Relaxed structures from a DFT study of F on Te's site in GeTe (R3m)

They can include metastable forms and reference structures, such as a clean host or a free molecule. Learned potentials proposed many of the starting structures, and made any amorphous part.

A periodic cell (FGe25Te24, charge +1), relaxed in r2SCAN+rVV10:
50
Lattice="0 0 -10.8076 10.4285 6.0209 -3.6025 0 -12.0418 -3.6025" pbc="T T T"
Te 8.304 -7.207 -16.521
Te 10.404 -3.576 -16.521
Ge 8.485 -4.937 -14.371
Ge 10.418 -1.294 -14.445
F 9.804 -5.776 -13.396
Te 4.118 -2.367 -12.969
Te 4.14 -9.623 -12.887
Te 2.092 -5.993 -12.923
Te 6.27 -6.016 -12.933
Te 8.358 -2.397 -12.928
Te 6.23 1.209 -12.913
Te 10.424 1.265 -12.89
Ge 4.151 -0.007 -10.864
Ge 8.298 -0.043 -10.862
Ge 6.393 3.679 -10.928
Ge 4.169 -7.179 -10.849
Ge 8.335 -7.222 -10.829
Ge 2.08 -3.618 -10.831
Ge 6.264 -3.643 -10.8
Ge 10.372 -3.603 -10.796
Te 2.116 -8.428 -9.382
Te 6.308 -8.382 -9.35
Te 10.419 -1.236 -9.362
Te 8.388 2.433 -9.385
Te 4.167 -4.783 -9.314
Te 8.313 -4.793 -9.271
Te 2.081 -1.176 -9.346
Te 6.246 -1.193 -9.337
Ge 2.333 1.329 -7.47
Ge 0.008 -2.618 -7.394
Ge 2.104 -6.055 -7.254
Ge 6.21 -6.028 -7.229
Ge 4.171 -2.413 -7.231
Ge 8.286 -2.404 -7.23
Ge 6.286 1.17 -7.235
Te 2.083 -3.624 -5.757
Te 4.198 0.054 -5.774
Te 2.075 -10.819 -5.672
Te 4.151 -7.221 -5.691
Te 6.225 -3.578 -5.731
Te 8.348 0.028 -5.702
Te 10.417 3.609 -5.662
Ge 6.261 -1.213 -3.656
Ge 2.056 -8.435 -3.621
Ge 4.165 -4.865 -3.644
Ge 0 -4.792 -3.591
Ge 2.037 -1.229 -3.603
Ge 4.13 2.378 -3.589
Ge 8.291 2.412 -3.632
Ge 0.031 0.007 -0.02

A periodic cell (FGe25Te24, charge -1), relaxed in r2SCAN+rVV10:
50
Lattice="0 0 -10.8076 10.4285 6.0209 -3.6025 0 -12.0418 -3.6025" pbc="T T T"
Ge 8.137 -4.717 -14.673
Ge 6.164 -8.464 -14.472
Te 2.092 -5.975 -12.959
Te 6.276 -5.991 -12.983
Te 8.375 -2.421 -13.016
Te 8.372 4.808 -13.047
Te 0.093 -9.668 -12.908
Te 4.203 -2.38 -12.946
Te 6.321 1.221 -12.948
Ge 0.008 -7.226 -10.889
Ge 4.239 -7.122 -10.947
Ge 6.309 -3.641 -10.863
Ge 2.067 -3.546 -10.865
Ge 10.267 3.686 -10.895
Ge 4.218 -0.021 -10.809
Ge 8.366 0.01 -10.828
Ge 1.559 -10.942 -10.018
F 10.045 5.322 -10.001
Te 6.304 -8.401 -9.377
Te 2.177 -8.324 -9.36
Te 0.027 -4.835 -9.393
Te 4.23 -4.778 -9.381
Te 8.425 -4.837 -9.372
Te 2.127 -1.173 -9.288
Te 6.322 -1.207 -9.329
Te 4.189 2.411 -9.328
Te 8.312 2.411 -9.332
Ge 0.358 -9.917 -7.679
Ge 6.329 -5.989 -7.396
Ge 10.373 1.125 -7.39
Ge 4.02 -2.284 -7.269
Ge 6.24 1.19 -7.3
Ge 4.226 -9.583 -7.208
Ge 2.042 -5.963 -7.185
Ge 8.443 -2.498 -7.22
Ge 8.357 4.81 -7.213
Te 8.372 -0.027 -5.795
Te 2.179 -10.775 -5.728
Te 0.042 -7.178 -5.716
Te 4.211 -7.172 -5.748
Te 6.309 -3.616 -5.726
Te 2.067 -3.491 -5.728
Te 4.137 0.083 -5.746
Ge 2.089 -8.402 -3.666
Ge 4.124 -4.801 -3.658
Ge 6.246 -1.185 -3.68
Ge 8.385 2.386 -3.728
Ge 10.414 6.009 -3.707
Ge 2.103 -1.135 -3.604
Te 0.037 -2.388 -2.114

A periodic cell (FGe25Te24, atomic moments summing to 0.5 μB), relaxed in r2SCAN+rVV10:
50
Lattice="0 0 -10.8076 10.4285 6.0209 -3.6025 0 -12.0418 -3.6025" pbc="T T T"
Te 8.291 -7.221 -16.496
Te 10.419 -3.569 -16.515
Ge 8.458 -4.936 -14.355
F 9.739 -5.776 -13.331
Te 4.132 -2.359 -12.984
Te 2.095 -5.993 -12.929
Te 6.247 -6.035 -12.93
Te 8.371 -2.401 -12.925
Te 6.251 1.22 -12.922
Te 4.088 -9.666 -12.825
Ge 4.171 -7.19 -10.86
Ge 8.35 -7.219 -10.852
Ge 4.16 0.024 -10.878
Ge 8.296 -0.027 -10.858
Ge 6.294 3.613 -10.909
Ge 0.001 -7.303 -10.84
Ge 6.275 -3.651 -10.811
Ge 2.082 -3.614 -10.831
Ge 10.408 -3.589 -10.823
Te 2.104 -8.434 -9.366
Te 6.315 -8.385 -9.35
Te 2.089 -1.164 -9.352
Te 8.371 2.428 -9.373
Te 4.173 -4.789 -9.319
Te 8.33 -4.796 -9.283
Te 0.007 -4.736 -9.28
Te 6.247 -1.193 -9.34
Ge 0.009 -2.565 -7.368
Ge 2.197 1.23 -7.387
Ge 2.11 -6.056 -7.266
Ge 6.244 -6.032 -7.252
Ge 4.174 -2.407 -7.236
Ge 8.3 -2.396 -7.231
Ge 6.29 1.175 -7.248
Te 0 -7.255 -5.765
Te 2.08 -3.616 -5.758
Te 4.198 0.042 -5.756
Te 2.1 -10.815 -5.674
Te 4.17 -7.219 -5.702
Te 6.235 -3.579 -5.743
Te 8.353 0.028 -5.706
Ge 6.276 -1.203 -3.666
Ge 8.321 2.449 -3.657
Ge 2.081 -8.453 -3.631
Ge 4.167 -4.86 -3.647
Ge 0.001 -4.778 -3.603
Ge 2.077 -1.208 -3.647
Ge 4.15 2.389 -3.612
Ge 10.426 6.016 -3.608
Te 0.006 -2.396 -2.083

A periodic cell (FGe25Te24, charge +1), relaxed in r2SCAN+rVV10:
50
Lattice="0 0 -10.8076 10.4285 6.0209 -3.6025 0 -12.0418 -3.6025" pbc="T T T"
Te 8.364 -7.208 -16.557
Ge 8.122 -4.744 -14.629
Ge 10.393 -1.324 -14.48
Te 6.284 -5.983 -12.977
Te 4.16 -2.365 -12.964
Te 8.354 -2.41 -12.966
Te 0.042 -9.601 -12.929
Te 4.228 -9.597 -12.938
Te 2.107 -5.996 -12.925
Te 6.279 1.217 -12.925
Ge 10.379 3.384 -11.03
Ge 4.093 -7.227 -10.861
Ge 4.162 0.015 -10.859
Ge 8.278 -0.031 -10.861
Ge 6.234 3.597 -10.879
Ge 8.353 -7.218 -10.844
Ge 6.253 -3.667 -10.809
Ge 2.068 -3.636 -10.83
Ge 10.39 -3.602 -10.811
Te 8.392 2.416 -9.37
Te 2.107 -8.436 -9.341
Te 0.021 -4.772 -9.299
Te 4.204 -4.804 -9.306
Te 8.354 -4.795 -9.265
Te 2.134 -1.184 -9.327
Te 6.291 -1.2 -9.32
Ge 2.079 -6.075 -7.28
Ge 6.224 -6.076 -7.283
Ge 4.049 -2.378 -7.273
Ge 1.965 1.131 -7.264
Ge 6.215 1.139 -7.264
Ge 4.124 -9.659 -7.213
Ge 10.39 -6.041 -7.24
Ge 8.315 -2.412 -7.228
Ge 10.38 1.229 -7.204
F 0.596 0.338 -6.309
Te 0.031 -7.254 -5.754
Te 2.087 -3.604 -5.762
Te 6.33 3.654 -5.764
Te 4.195 -7.215 -5.716
Te 6.308 -3.619 -5.692
Te 4.177 0.025 -5.74
Te 8.368 0.026 -5.706
Ge 2.09 -8.444 -3.659
Ge 4.109 -4.856 -3.658
Ge 6.21 -1.187 -3.678
Ge 8.279 2.411 -3.68
Ge 2.076 -1.242 -3.612
Te 0.028 -2.405 -2.06
Te 2.122 1.225 -2.076

A periodic cell (FGe25Te24, charge +1), relaxed in r2SCAN+rVV10:
50
Lattice="0 0 -10.8076 10.4285 6.0209 -3.6025 0 -12.0418 -3.6025" pbc="T T T"
Te 8.315 -7.231 -16.556
Te 10.424 -3.602 -16.512
Ge 8.054 -4.77 -14.629
Ge 10.358 -1.354 -14.466
Te 6.222 -6.001 -12.974
Te 4.11 -2.38 -12.968
Te 8.314 -2.439 -12.952
Te 4.178 -9.622 -12.92
Te 2.06 -6.012 -12.919
Te 6.234 1.198 -12.917
Te 10.403 1.232 -12.896
Ge 10.335 3.36 -11.032
Ge 4.054 -7.246 -10.854
Ge 8.238 -0.058 -10.856
Ge 4.121 -0.005 -10.854
Ge 6.184 3.571 -10.869
Ge 8.307 -7.234 -10.838
Ge 6.212 -3.683 -10.803
Ge 2.023 -3.646 -10.823
Ge 10.352 -3.621 -10.798
Te 6.284 -8.407 -9.365
Te 8.345 2.394 -9.37
Te 2.074 -8.451 -9.327
Te 4.157 -4.816 -9.304
Te 8.31 -4.81 -9.261
Te 2.089 -1.204 -9.32
Te 6.243 -1.215 -9.318
Te 10.415 -1.249 -9.349
Ge 2.039 -6.088 -7.267
Ge 6.178 -6.095 -7.28
Ge 4.01 -2.395 -7.273
Ge 6.206 1.119 -7.262
Ge 4.086 -9.675 -7.199
Ge 10.347 -6.06 -7.231
Ge 8.295 -2.442 -7.211
Ge 1.958 1.085 -7.174
Ge 10.346 1.209 -7.198
F 0.716 0.258 -6.08
Te 2.044 -3.608 -5.759
Te 2.078 -10.829 -5.674
Te 4.143 -7.233 -5.71
Te 6.261 -3.64 -5.69
Te 4.176 0.006 -5.731
Te 8.338 0.008 -5.696
Te 10.407 3.606 -5.672
Ge 4.056 -4.866 -3.655
Ge 6.178 -1.215 -3.655
Ge 8.236 2.385 -3.673
Ge 2.047 -8.466 -3.64
Ge 2.027 -1.245 -3.627

A periodic cell (FGe25Te24, atomic moments summing to 0.5 μB), relaxed in r2SCAN+rVV10:
50
Lattice="0 0 -10.8076 10.4285 6.0209 -3.6025 0 -12.0418 -3.6025" pbc="T T T"
Te 8.323 -7.221 -16.49
Ge 2.117 -8.46 -14.421
Ge 8.481 -4.977 -14.357
Ge 4.191 -4.866 -14.433
F 9.75 -5.904 -13.38
Te 4.169 -2.363 -12.962
Te 0.028 -9.595 -12.893
Te 2.125 -5.99 -12.903
Te 6.276 -6.039 -12.914
Te 8.409 -2.418 -12.902
Te 6.292 1.216 -12.904
Ge 4.186 0.013 -10.855
Ge 6.291 3.591 -10.867
Ge 0.031 -7.313 -10.816
Ge 4.204 -7.197 -10.838
Ge 6.305 -3.653 -10.799
Ge 2.119 -3.617 -10.81
Ge 0.01 -0.012 -10.786
Ge 8.333 -0.031 -10.847
Te 8.399 2.431 -9.358
Te 2.142 -8.435 -9.338
Te 4.21 -4.79 -9.299
Te 8.365 -4.794 -9.267
Te 0.044 -4.738 -9.262
Te 2.122 -1.158 -9.329
Te 6.29 -1.195 -9.326
Te 4.117 2.37 -9.199
Ge 0.022 -2.547 -7.341
Ge 2.209 1.211 -7.347
Ge 0.016 -9.614 -7.206
Ge 2.133 -6.059 -7.241
Ge 6.274 -6.034 -7.244
Ge 4.201 -2.405 -7.215
Ge 8.33 -2.412 -7.209
Ge 6.316 1.163 -7.224
Ge 8.383 4.818 -7.233
Te 0.036 -7.258 -5.744
Te 4.202 -7.217 -5.688
Te 2.11 -3.602 -5.734
Te 6.267 -3.581 -5.723
Te 4.233 0.042 -5.734
Te 8.389 0.022 -5.684
Te 6.35 3.656 -5.731
Ge 0.031 -4.78 -3.58
Ge 2.105 -1.216 -3.623
Ge 6.313 -1.218 -3.641
Ge 4.177 2.386 -3.587
Ge 8.349 2.424 -3.637
Te 0.044 -2.39 -2.063
Te 2.139 1.232 -2.054

A periodic cell (FGe25Te24, atomic moments summing to 0.5 μB), relaxed in r2SCAN+rVV10:
50
Lattice="0 0 -10.8076 10.4285 6.0209 -3.6025 0 -12.0418 -3.6025" pbc="T T T"
Te 8.337 -7.221 -16.542
Ge 8.209 -4.691 -14.613
Ge 6.254 -8.393 -14.522
Te 0.043 -9.61 -12.996
Te 2.104 -6.005 -12.977
Te 6.306 -5.979 -13.015
Te 4.158 -2.369 -12.996
Te 8.338 -2.369 -12.997
Te 6.273 1.234 -12.951
Te 4.106 -9.653 -12.873
Ge 2.122 -10.746 -11.011
Ge 0.005 -7.176 -10.864
Ge 4.17 -7.165 -10.88
Ge 2.09 -3.628 -10.867
Ge 6.304 -3.603 -10.85
Ge 10.423 -3.591 -10.879
Ge 4.148 0.028 -10.882
Ge 8.312 0.028 -10.894
Ge 10.396 3.88 -10.578
Te 2.139 -8.403 -9.408
Te 6.325 -8.381 -9.379
Te 0.031 -4.797 -9.365
Te 4.21 -4.788 -9.353
Te 2.136 -1.199 -9.363
Te 6.294 -1.183 -9.365
Te 8.371 -4.786 -9.335
Te 8.331 2.417 -9.344
F 10.326 5.188 -9.245
Ge 4.156 -9.619 -7.256
Ge 2.106 -5.986 -7.319
Ge 6.297 -6.047 -7.292
Ge 8.342 -2.378 -7.273
Ge 4.107 -2.343 -7.282
Ge 6.275 1.211 -7.276
Ge 8.379 4.827 -7.304
Ge 10.422 -5.998 -7.238
Ge 10.403 1.255 -7.235
Te 0.038 -7.248 -5.815
Te 4.202 -7.209 -5.757
Te 4.157 0.049 -5.799
Te 2.122 -10.809 -5.728
Te 2.126 -3.583 -5.746
Te 6.337 -3.609 -5.718
Te 8.365 0.025 -5.745
Ge 2.098 -8.424 -3.713
Ge 4.138 -4.825 -3.675
Ge 2.101 -1.216 -3.658
Ge 6.23 -1.144 -3.698
Ge 8.33 2.441 -3.686
Te 0.018 -2.399 -2.12

A periodic cell (FGe25Te24, charge -1), relaxed in r2SCAN+rVV10:
50
Lattice="0 0 -10.8076 10.4285 6.0209 -3.6025 0 -12.0418 -3.6025" pbc="T T T"
Te 8.386 -7.193 -16.522
Ge 6.216 -8.448 -14.445
Ge 4.197 -4.848 -14.43
Ge 9.359 -4.758 -14.363
Ge 10.424 -1.136 -14.405
Te 0.018 -9.602 -13.044
Te 2.133 -6.012 -12.985
Te 4.184 -2.398 -12.971
Te 8.414 -2.447 -13.033
Te 6.298 -6.05 -12.877
Te 6.284 1.206 -12.944
Ge 4.39 -7.089 -11.052
Ge 1.618 -10.642 -10.868
Ge 8.32 -0.031 -10.883
Ge 4.134 0.05 -10.895
Ge 6.285 -3.678 -10.813
Ge 2.088 -3.563 -10.834
Ge 10.382 3.686 -10.596
Te 6.259 -1.216 -9.353
Te 2.1 -8.401 -9.326
Te 0.039 -4.795 -9.321
Te 4.198 -4.816 -9.344
Te 8.347 -4.847 -9.328
Te 2.106 -1.161 -9.349
Te 8.311 2.326 -9.309
Te 4.18 2.411 -9.342
F 10.323 5.027 -9.3
Ge 0.144 -9.489 -7.494
Ge 6.41 -5.96 -7.351
Ge 8.24 -2.347 -7.3
Ge 10.418 1.202 -7.276
Ge 2.087 -6.005 -7.246
Ge 4.196 -2.421 -7.214
Ge 6.195 1.141 -7.209
Ge 8.316 4.779 -7.214
Te 0.029 -7.256 -5.771
Te 6.292 -3.601 -5.755
Te 4.21 -7.238 -5.719
Te 2.134 -3.651 -5.678
Te 4.089 0.007 -5.718
Te 8.346 -0.013 -5.733
Te 6.285 3.6 -5.735
Ge 2.267 -8.344 -3.784
Ge 6.18 -1.134 -3.774
Ge 2.127 -1.259 -3.605
Ge 4.163 2.384 -3.637
Ge 8.376 2.497 -3.639
Te 0.009 -2.452 -2.094
Te 2.115 1.204 -2.133
Ge 0.014 -0.049 -0.07

A periodic cell (FGe25Te24, charge -1), relaxed in r2SCAN+rVV10:
50
Lattice="0 0 -10.8076 10.4285 6.0209 -3.6025 0 -12.0418 -3.6025" pbc="T T T"
Ge 8.12 -4.711 -14.625
Te 0.101 -9.66 -12.967
Te 2.108 -6.015 -12.973
Te 6.265 -5.986 -13.02
Te 4.211 -2.384 -12.957
Te 8.344 -2.377 -12.966
Te 6.319 1.245 -12.965
Te 8.415 4.821 -12.953
Ge 4.249 0.06 -10.962
Ge 2.097 -3.732 -10.916
Ge 6.295 -3.637 -10.882
Ge 6.216 3.578 -10.881
Ge 4.101 -7.259 -10.829
Ge 0.017 -7.203 -10.847
Ge 8.312 0.016 -10.842
Te 2.213 -1.187 -9.463
Te 2.099 -8.491 -9.358
Te 0.047 -4.812 -9.376
Te 4.208 -4.82 -9.35
Te 6.314 -1.204 -9.362
Te 8.374 -4.81 -9.329
Te 4.198 2.4 -9.344
Te 8.332 2.417 -9.27
F 10.079 5.451 -8.818
Ge 2.086 -6.065 -7.395
Ge 1.948 0.76 -7.371
Ge 6.433 1.286 -7.423
Ge 6.349 -6.095 -7.294
Ge 8.399 -2.44 -7.265
Ge 8.385 4.771 -7.309
Ge 0.002 -9.599 -7.234
Ge 4.058 -2.366 -7.245
Ge 10.373 1.259 -7.25
Ge 0.28 -1.349 -6.864
Te 0.048 -7.239 -5.792
Te 4.212 -7.21 -5.762
Te 2.035 -3.488 -5.789
Te 4.152 0.009 -5.751
Te 6.333 -3.614 -5.724
Te 8.377 0.003 -5.744
Te 6.287 3.611 -5.723
Ge 8.384 2.452 -3.755
Ge 0 -12.015 -3.706
Ge 2.147 -8.479 -3.711
Ge 4.101 -4.806 -3.713
Ge 2.265 -1.188 -3.736
Ge 6.24 -1.154 -3.696
Ge 4.197 2.421 -3.697
Te 0.025 -2.408 -2.137
Te 2.151 1.235 -2.117

A periodic cell (FGe25Te24, charge +1), relaxed in r2SCAN+rVV10:
50
Lattice="0 0 -10.8076 10.4285 6.0209 -3.6025 0 -12.0418 -3.6025" pbc="T T T"
Ge 8.207 -4.724 -14.595
Te 6.323 -5.987 -12.994
Te 4.165 -2.394 -12.969
Te 8.363 -2.406 -12.962
Te 0.057 -9.65 -12.949
Te 2.121 -6.032 -12.945
Te 6.285 1.19 -12.903
Te 8.365 4.78 -12.931
Ge 8.328 0.023 -10.851
Ge 6.405 3.696 -10.924
Ge 0.018 -7.223 -10.836
Ge 4.18 -7.181 -10.835
Ge 2.085 -3.661 -10.835
Ge 6.309 -3.627 -10.798
Ge 10.411 -3.63 -10.805
Ge 4.184 -0.014 -10.831
Ge 10.413 3.803 -10.812
F 10.32 5.406 -9.905
Te 2.17 -8.428 -9.378
Te 0.039 -4.856 -9.343
Te 4.223 -4.82 -9.305
Te 8.361 -4.82 -9.262
Te 2.133 -1.238 -9.32
Te 6.318 -1.207 -9.322
Te 4.189 2.386 -9.286
Te 8.384 2.431 -9.335
Ge 2.347 1.35 -7.472
Ge 2.108 -6.002 -7.259
Ge 6.323 1.182 -7.256
Ge 6.253 -6.056 -7.244
Ge 4.116 -2.371 -7.239
Ge 8.367 -2.408 -7.229
Ge 8.368 4.813 -7.228
Te 0.039 -7.279 -5.76
Te 4.221 0.03 -5.782
Te 6.352 3.636 -5.75
Te 4.189 -7.244 -5.712
Te 2.128 -3.587 -5.724
Te 6.338 -3.642 -5.685
Te 8.394 -0.012 -5.711
Ge 2.094 -8.442 -3.666
Ge 4.134 -4.828 -3.671
Ge 6.267 -1.173 -3.651
Ge 0.005 -4.797 -3.597
Ge 2.092 -1.249 -3.602
Ge 4.153 2.394 -3.596
Ge 8.342 2.374 -3.636
Te 0.038 -2.443 -2.065
Te 2.129 1.192 -2.071
Ge 0.05 0.023 -0.025

A periodic cell (FGe25Te24, atomic moments summing to 0.5 μB), relaxed in r2SCAN+rVV10:
50
Lattice="0 0 -10.8076 10.4285 6.0209 -3.6025 0 -12.0418 -3.6025" pbc="T T T"
Te 10.388 -3.562 -16.678
Te 8.358 -7.185 -16.489
Ge 6.239 -8.419 -14.414
Ge 4.195 -4.855 -14.425
Ge 9.485 -4.782 -14.395
Te 8.421 -2.48 -13.061
Te 2.113 -6.014 -12.99
Te 4.173 -2.405 -12.973
Te 4.106 -9.647 -12.91
Te 6.293 -6.044 -12.911
Te 6.268 1.196 -12.944
Ge 4.344 -7.11 -10.994
Ge 1.986 -10.665 -10.933
Ge 2.088 -3.597 -10.854
Ge 4.115 0.012 -10.88
Ge 8.298 -0.016 -10.89
Ge 0.008 -7.163 -10.83
Ge 6.265 -3.659 -10.811
Ge 10.394 3.682 -10.624
Te 2.082 -1.198 -9.36
Te 6.229 -1.212 -9.364
F 10.351 5.067 -9.371
Te 2.1 -8.401 -9.335
Te 0.028 -4.816 -9.334
Te 4.181 -4.814 -9.338
Te 8.322 -4.838 -9.317
Te 8.3 2.333 -9.316
Ge 0.11 -9.546 -7.365
Ge 6.396 -5.947 -7.326
Ge 8.235 -2.337 -7.294
Ge 2.11 -6.006 -7.244
Ge 4.18 -2.412 -7.231
Ge 6.213 1.176 -7.217
Ge 8.305 4.796 -7.226
Te 0.005 -7.268 -5.797
Te 6.274 -3.587 -5.761
Te 4.075 0.018 -5.754
Te 4.19 -7.241 -5.706
Te 2.116 -3.649 -5.684
Te 8.32 0.012 -5.728
Te 6.285 3.617 -5.734
Te 10.418 3.59 -5.698
Ge 2.237 -8.336 -3.797
Ge 6.27 -1.181 -3.714
Ge 0.004 -4.776 -3.638
Ge 2.122 -1.26 -3.614
Ge 4.16 2.397 -3.626
Ge 8.37 2.474 -3.61
Te 2.101 1.202 -2.122
Ge 0.008 -0.021 -0.054

A periodic cell (FGe50Te49, charge +1), relaxed in r2SCAN+rVV10:
100
Lattice="10.4285 -6.0209 -7.205 0 12.0418 -7.205 10.4285 6.0209 7.205" pbc="T T T"
Ge 10.439 3.395 -11.028
Ge 12.764 7.298 -11.023
Ge 8.499 7.088 -10.82
F 9.83 6.309 -9.81
Te 10.428 -1.154 -9.386
Te 8.377 2.453 -9.438
Te 12.494 2.465 -9.445
Te 6.276 6.058 -9.377
Te 14.644 6.106 -9.438
Te 4.193 9.678 -9.373
Te 8.379 9.659 -9.367
Te 12.55 9.676 -9.411
Te 16.703 9.696 -9.381
Ge 10.444 1.162 -7.26
Ge 8.388 4.813 -7.272
Ge 12.475 4.825 -7.283
Ge 8.351 11.944 -7.307
Ge 4.19 11.957 -7.269
Ge 12.553 11.976 -7.27
Ge 6.285 8.365 -7.247
Ge 10.438 8.384 -7.186
Ge 14.605 8.378 -7.232
Te 10.405 -3.556 -5.806
Te 8.36 0.058 -5.779
Te 12.513 0.06 -5.794
Te 6.333 3.701 -5.815
Te 10.441 3.67 -5.754
Te 14.535 3.711 -5.849
Te 4.183 7.284 -5.769
Te 16.688 7.284 -5.769
Te 10.439 10.823 -5.84
Te 2.088 10.901 -5.791
Te 6.275 10.885 -5.794
Te 14.602 10.891 -5.77
Te 18.759 10.907 -5.792
Te 8.336 7.29 -5.722
Te 12.539 7.296 -5.713
Ge 10.45 -1.267 -3.656
Ge 4.188 2.336 -3.651
Ge 8.348 2.331 -3.651
Ge 12.523 2.356 -3.671
Ge 16.7 2.375 -3.654
Ge 2.112 5.935 -3.657
Ge 18.771 5.943 -3.651
Ge 14.583 5.966 -3.664
Ge 4.185 9.586 -3.686
Ge 16.692 9.576 -3.652
Ge 6.343 13.198 -3.66
Ge 6.308 -1.284 -3.631
Ge 14.636 -1.217 -3.64
Ge 10.447 5.937 -3.631
Ge 6.267 5.965 -3.644
Ge 8.341 9.591 -3.629
Ge 12.546 9.586 -3.612
Ge 10.477 13.223 -3.585
Ge 14.644 13.172 -3.637
Te 2.103 1.243 -2.179
Te 6.251 1.238 -2.167
Te 10.44 1.251 -2.193
Te 14.616 1.276 -2.179
Te 18.772 1.259 -2.185
Te 4.171 4.853 -2.164
Te 12.514 4.859 -2.161
Te 16.675 4.864 -2.171
Te 6.25 8.493 -2.173
Te 14.606 8.476 -2.16
Te 10.447 15.708 -2.184
Te 8.325 4.851 -2.145
Te 10.427 8.488 -2.146
Te 8.364 12.106 -2.138
Te 12.541 12.101 -2.13
Ge 16.682 -0.045 -0.056
Ge 2.068 3.561 -0.062
Ge 18.759 3.565 -0.07
Ge 8.374 7.147 -0.051
Ge 4.167 7.157 -0.083
Ge 16.726 7.169 -0.05
Ge 10.463 10.684 -0.073
Ge 6.295 10.803 -0.072
Ge 14.633 10.798 -0.066
Ge 10.487 3.533 -0.049
Ge 14.645 3.546 -0.036
Ge 6.37 3.576 -0.044
Ge 12.555 7.147 -0.044
Ge 8.335 14.421 -0.026
Ge 12.556 14.416 -0.031
Te 8.372 2.435 1.411
Te 12.534 2.428 1.425
Te 16.696 2.456 1.44
Te 6.248 6.068 1.407
Te 10.449 6.061 1.423
Te 14.635 6.073 1.422
Te 8.342 9.676 1.407
Te 12.54 9.672 1.419
Te 4.107 2.439 1.48
Te 10.433 13.33 1.468
Ge 12.551 4.748 3.549
Ge 8.362 4.758 3.54
Ge 10.451 8.374 3.547
Ge 10.429 5.981 7.154

A periodic cell (FGe50Te49, charge -1), relaxed in r2SCAN+rVV10:
100
Lattice="10.4285 -6.0209 -7.205 0 12.0418 -7.205 10.4285 6.0209 7.205" pbc="T T T"
Ge 12.038 7.406 -10.915
Ge 9.341 7.301 -10.809
Ge 10.429 3.721 -10.626
Te 8.438 9.639 -9.456
Te 10.429 -1.146 -9.406
Te 8.307 2.424 -9.359
Te 12.548 2.433 -9.36
Te 14.503 6.109 -9.373
Te 4.189 9.671 -9.375
Te 12.501 9.724 -9.433
Te 16.679 9.673 -9.374
F 10.395 5.075 -9.33
Te 6.284 6.083 -9.337
Ge 4.304 4.876 -7.372
Ge 10.443 1.164 -7.27
Ge 8.365 4.776 -7.293
Ge 12.537 4.785 -7.289
Ge 6.254 8.365 -7.264
Ge 14.618 8.365 -7.258
Ge 4.176 11.986 -7.254
Ge 10.447 8.434 -7.21
Ge 8.35 11.99 -7.247
Ge 12.547 12.01 -7.224
Ge 16.716 11.972 -7.243
Te 10.405 -3.526 -5.896
Te 8.332 0.05 -5.801
Te 12.538 0.055 -5.811
Te 6.301 3.695 -5.799
Te 10.437 3.662 -5.788
Te 14.566 3.688 -5.79
Te 4.177 7.296 -5.779
Te 8.344 7.285 -5.769
Te 12.531 7.286 -5.755
Te 16.683 7.298 -5.777
Te 2.08 10.918 -5.764
Te 6.254 10.891 -5.779
Te 10.438 10.862 -5.772
Te 14.617 10.892 -5.767
Te 18.794 10.897 -5.752
Ge 6.282 -1.297 -3.664
Ge 14.635 -1.244 -3.659
Ge 10.451 -1.144 -3.673
Ge 16.717 2.349 -3.67
Ge 4.18 2.351 -3.665
Ge 8.356 2.384 -3.678
Ge 12.538 2.387 -3.663
Ge 2.094 5.967 -3.671
Ge 6.303 5.994 -3.656
Ge 10.441 5.971 -3.671
Ge 14.581 5.981 -3.657
Ge 18.779 5.969 -3.668
Ge 4.174 9.648 -3.603
Ge 8.362 9.592 -3.618
Ge 12.512 9.577 -3.608
Ge 16.675 9.639 -3.585
Ge 14.635 13.136 -3.575
Ge 6.205 13.151 -3.597
Ge 10.43 13.191 -3.631
Te 6.266 1.247 -2.193
Te 2.092 1.263 -2.181
Te 10.434 1.28 -2.193
Te 14.615 1.259 -2.179
Te 18.783 1.256 -2.196
Te 4.177 4.862 -2.171
Te 8.351 4.868 -2.194
Te 12.516 4.862 -2.19
Te 16.684 4.859 -2.175
Te 6.266 8.49 -2.161
Te 10.43 8.454 -2.162
Te 14.59 8.471 -2.152
Te 8.342 12.083 -2.162
Te 10.431 15.692 -2.166
Te 12.499 12.079 -2.144
Ge 6.264 3.528 -0.054
Ge 2.253 3.617 -0.117
Ge 18.628 3.6 -0.113
Ge 4.196 7.196 -0.056
Ge 6.19 10.871 -0.112
Ge 10.429 17.95 -0.078
Ge 14.629 3.54 -0.034
Ge 10.443 3.568 -0.023
Ge 8.341 7.206 -0.024
Ge 12.526 7.214 -0.004
Ge 16.691 7.195 -0.046
Ge 10.442 10.807 -0.008
Ge 8.365 14.449 -0.013
Ge 12.512 14.441 -0.017
Te 8.352 2.424 1.424
Te 12.515 2.443 1.442
Te 16.697 2.439 1.446
Te 4.179 2.454 1.438
Te 6.264 6.063 1.423
Te 10.427 6.064 1.437
Te 14.609 6.066 1.443
Te 8.294 9.699 1.407
Te 12.55 9.699 1.416
Te 10.433 13.287 1.434
Ge 10.464 8.41 3.515
Ge 8.348 4.761 3.563
Ge 12.535 4.761 3.569
